Relaxed structures: PbSn

The crystal structure of PbSn was changed from F222 to CsCl type or CuPt type. The composition was held, and the atoms and the lattice relaxed within each structure's symmetry.

PbSn (Pm-3m), unstable to distortion according to a learned potential, relaxed in PBEsol (VASP):
{"group": "Pm-3m", "cell": {"a": 3.836}, "sites": [["Pb", "1b", 0.5, 0.5, 0.5], ["Sn", "1a", 0, 0, 0]]}

PbSn (R-3m), relaxed in PBEsol (VASP):
{"group": "R-3m", "cell": {"a": 3.408, "c": 16.906}, "sites": [["Pb", "3b", 0, 0, 0.5], ["Sn", "3a", 0, 0, 0]]}
